Relaxed structures: YTaO4

Films of YTaO4 with (001) faces were cut to different thicknesses. Each has the bulk's composition, and bare surfaces. Indices refer to the conventional cell of the ordered crystal (P21). The in-plane lattice was held at the bulk's, and all atoms relaxed.

The (001) surface of YTaO4 (P21), 5.3 Å film, relaxed in PBEsol (Quantum ESPRESSO):
12
Lattice="5.1329 0 0 0 5.1778 0 0 0 17.9071" pbc="T T F"
Y 1.384 2.541 6.832
O 4.51 3.1 6.79
O 2.849 1.327 7.797
O 2.368 4.042 7.83
O 0.519 1.674 8.633
Ta 3.962 2.849 8.653
Ta 1.878 0.26 9.254
O 0.188 4.263 9.274
O 3.472 1.454 10.077
O 2.99 3.916 10.11
O 1.329 0.511 11.117
Y 4.456 5.13 11.075

The (001) surface of YTaO4 (P21), 10.6 Å film, relaxed in PBEsol (Quantum ESPRESSO):
24
Lattice="5.1329 0 0 0 5.1778 0 0 0 23.1931" pbc="T T F"
Y 1.387 2.509 6.823
O 4.507 3.077 6.789
O 2.832 1.269 7.753
O 2.378 3.986 7.86
O 0.493 1.642 8.611
Ta 3.989 2.885 8.667
Ta 1.85 0.258 9.194
O 0.153 4.238 9.261
O 3.372 1.495 10.059
O 2.923 3.96 10.176
O 1.289 0.624 11.054
Y 4.413 5.123 11.403
Y 2.133 2.534 11.79
O 0.124 3.213 12.139
O 3.623 1.371 13.017
O 3.173 4.084 13.135
O 1.26 1.65 13.932
Ta 4.696 2.847 13.999
Ta 2.557 0.296 14.526
O 0.92 4.231 14.582
O 4.168 1.397 15.333
O 3.714 3.858 15.44
O 2.039 0.488 16.404
Y 0.026 5.098 16.371

The (001) surface of YTaO4 (P21), 15.9 Å film, relaxed in PBEsol (Quantum ESPRESSO):
36
Lattice="5.1329 0 0 0 5.1778 0 0 0 28.4791" pbc="T T F"
Y 1.387 2.495 6.819
O 4.506 3.058 6.784
O 2.831 1.253 7.747
O 2.379 3.972 7.855
O 0.496 1.635 8.613
Ta 3.989 2.871 8.663
Ta 1.85 0.243 9.189
O 0.152 4.23 9.252
O 3.369 1.483 10.051
O 2.924 3.948 10.17
O 1.292 0.605 11.055
Y 4.412 5.115 11.399
Y 2.129 2.522 11.783
O 0.109 3.195 12.129
O 3.613 1.347 13.009
O 3.171 4.06 13.136
O 1.239 1.677 13.916
Ta 4.721 2.889 14.013
Ta 2.531 0.3 14.466
O 0.88 4.266 14.563
O 4.081 1.471 15.343
O 3.639 3.936 15.47
O 2.01 0.606 16.35
Y 5.123 5.111 16.696
Y 2.84 2.527 17.08
O 0.827 3.194 17.424
O 4.329 1.359 18.309
O 3.883 4.072 18.428
O 1.968 1.641 19.227
Ta 0.269 2.832 19.29
Ta 3.263 0.283 19.816
O 1.624 4.224 19.866
O 4.874 1.383 20.624
O 4.421 3.842 20.732
O 2.746 0.469 21.696
Y 0.732 5.084 21.66
